ZrHf2TaSi4 (Pmmm)

This crystal was derived from TiHf2TaSi4 (Pmm2; itself made from TiSi by substitution) by replacing Ti by Zr.

VASP relaxed the cell in r2SCAN, with PBE PAW potentials (Si, Zr_sv, Hf_pv, Ta_pv), a 500 eV cutoff, Gaussian smearing of 0.1 eV. A copy was also relaxed with PBEsol (VASP) and the machine-learned potential PET-OMAD-S.

Computing times, on virtual CPUs of a shared Intel Xeon server
Method | k-points | One run
r2SCAN (VASP) | 9×5×8 | 3.4 min on 2 CPUs
PBEsol (VASP) | 9×5×8 | 3 min on 1 CPU
r2SCAN+rVV10 (VASP) | 9×5×8 | 5.5 min on 2 CPUs
PET-OMAD-S | n/a | under 1 s on 1 CPU
One run is the wall time to compute the 8-atom cell from scratch, at fixed geometry with those k-points, plus any analysis of its bands, orbitals and charges, which differs between methods.

A machine-learned potential finds that this structure, once disturbed, distorts and gains at least 333 meV per atom. The density of states is a broadened average over interpolated bands, and can be 20% or more from the value at the Fermi level itself.

The crystal is orthorhombic (Pmmm). Its primitive cell in POSCAR format:
ZrHf2TaSi4
1.0
-3.8054 0 0
0 0 -7.5265
0 -4.796 0
Si Zr Hf Ta
4 1 2 1
Direct
0 0.7549 0.5508
0 0.2451 0.5508
0.5 0.2503 0.0508
0.5 0.7497 0.0508
0 0 0.0508
0 0.5 0.0508
0.5 0.5 0.5508
0.5 0 0.5508

At 0 K, PET-OMAD-S finds it unstable against strain.

Property | Method and value
Formation energy (eV/atom) | r2SCAN gives −0.399, PBEsol gives −0.487, PET-OMAD-S gives −0.483
Volume per atom (Å³) | r2SCAN gives 17.17, PBEsol gives 16.75, PET-OMAD-S gives 16.85
Density of states at E_F (states/eV per atom) | r2SCAN gives 0.45, PBEsol gives 0.51

It has no band gap in r2SCAN.